Relaxed structures: SiO2

In SiO2, every Si atom was replaced by V, Ge or Sn. Each began in the structure of SiO2, and the atoms and the lattice relaxed within its symmetry.

VO2 (I4/mmm), spin-polarized, relaxed in PBEsol (Quantum ESPRESSO):
{"group": "I4/mmm", "cell": {"a": 9.799, "c": 5.779}, "sites": [["O", "8f", 0.25, 0.25, 0.25], ["O", "8i", 0, 0.2074, 0], ["V", "8h", 0.1775, 0.1775, 0]]}

GeO2 (I4/mmm), unstable to distortion according to a learned potential, relaxed in PBEsol (Quantum ESPRESSO):
{"group": "I4/mmm", "cell": {"a": 9.559, "c": 5.617}, "sites": [["Ge", "8h", 0.1765, 0.1765, 0], ["O", "8f", 0.25, 0.25, 0.25], ["O", "8i", 0, 0.2182, 0]]}

SnO2 (I4/mmm), unstable to distortion according to a learned potential, relaxed in PBEsol (Quantum ESPRESSO):
{"group": "I4/mmm", "cell": {"a": 10.629, "c": 6.249}, "sites": [["O", "8f", 0.25, 0.25, 0.25], ["O", "8i", 0, 0.2191, 0], ["Sn", "8h", 0.1765, 0.1765, 0]]}
